Relaxed structures: Ga4PAs3

The amount of Zn in Ga4PAs3 was varied, by putting it in place of one Ga atom (site 1 of 4) in cells of 32 and 8 atoms. In each cell the atoms and the lattice relaxed.

Ga4PAs3 (R3m), relaxed in LDA (CP2K):
{"group": "R3m", "cell": {"a": 3.937, "c": 38.564}, "sites": [["As", "3a", 0, 0, 0.0625], ["As", "3a", 0, 0, 0.3114], ["As", "3a", 0, 0, 0.8136], ["Ga", "3a", 0, 0, 0.2482], ["Ga", "3a", 0, 0, 0.5018], ["Ga", "3a", 0, 0, 0.7506], ["Ga", "3a", 0, 0, 0.9994], ["P", "3a", 0, 0, 0.5625]]}

Zn substituting for Ga (site 1 of 4) in Ga4PAs3 (R3m), 6.25% Zn, relaxed in PBEsol (VASP):
{"group": "R3m", "cell": {"a": 7.904, "c": 38.922}, "sites": [["As", "3a", 0, 0, 0.0617], ["As", "3a", 0, 0, 0.3114], ["As", "3a", 0, 0, 0.8134], ["As", "9b", 0.0008, 0.5004, 0.062], ["As", "9b", 0.1669, 0.3338, 0.1469], ["As", "9b", 0.1691, 0.3381, 0.6445], ["Ga", "3a", 0, 0, 0.2483], ["Ga", "3a", 0, 0, 0.5022], ["Ga", "3a", 0, 0, 0.7505], ["Ga", "9b", 0.0016, 0.5008, 0.2486], ["Ga", "9b", 0.0029, 0.5015, 0.7509], ["Ga", "9b", 0.1667, 0.3334, 0.8355], ["Ga", "9b", 0.1687, 0.3374, 0.3323], ["P", "3a", 0, 0, 0.5623], ["P", "9b", 0.0004, 0.5002, 0.5626], ["Zn", "3a", 0, 0, 0.0001]]}

Zn substituting for Ga (site 1 of 4) in Ga4PAs3 (R3m), 6.25% Zn, relaxed in LDA (CP2K):
{"group": "R3m", "cell": {"a": 7.85, "c": 38.66}, "sites": [["As", "3a", 0, 0, 0.0617], ["As", "3a", 0, 0, 0.3114], ["As", "3a", 0, 0, 0.8134], ["As", "9b", 0.0008, 0.5004, 0.062], ["As", "9b", 0.1669, 0.3339, 0.1469], ["As", "9b", 0.1692, 0.3384, 0.6446], ["Ga", "3a", 0, 0, 0.2484], ["Ga", "3a", 0, 0, 0.5021], ["Ga", "3a", 0, 0, 0.7505], ["Ga", "9b", 0.0015, 0.5008, 0.2487], ["Ga", "9b", 0.0029, 0.5014, 0.7508], ["Ga", "9b", 0.1667, 0.3334, 0.8355], ["Ga", "9b", 0.1687, 0.3373, 0.3323], ["P", "3a", 0, 0, 0.5623], ["P", "9b", 0.0004, 0.5002, 0.5626], ["Zn", "3a", 0, 0, 0.0001]]}

Zn substituting for Ga (site 1 of 4) in Ga4PAs3 (R3m), 25% Zn, relaxed in PBEsol (VASP):
8
Lattice="-3.9281 0 0 -1.964 3.4018 0 1.964 -1.1339 -13.0394" pbc="T T T"
Zn -3.928 2.268 -13.029
As 0 0 -12.154
Ga 0 0 -9.728
P -1.964 1.134 -8.962
Ga -1.964 1.134 -6.611
As -3.928 2.268 -5.746
Ga -3.928 2.268 -3.291
As 0 0 -2.417

Zn substituting for Ga (site 1 of 4) in Ga4PAs3 (R3m), 25% Zn, relaxed in LDA (CP2K):
8
Lattice="-3.9025 0 0 -1.9512 3.3796 0 1.9512 -1.1265 -12.9388" pbc="T T T"
Zn -3.902 2.253 -12.925
As 0 0 -12.068
Ga 0 0 -9.657
P -1.951 1.127 -8.895
Ga -1.951 1.127 -6.557
As -3.902 2.253 -5.7
Ga -3.902 2.253 -3.262
As 0 0 -2.395
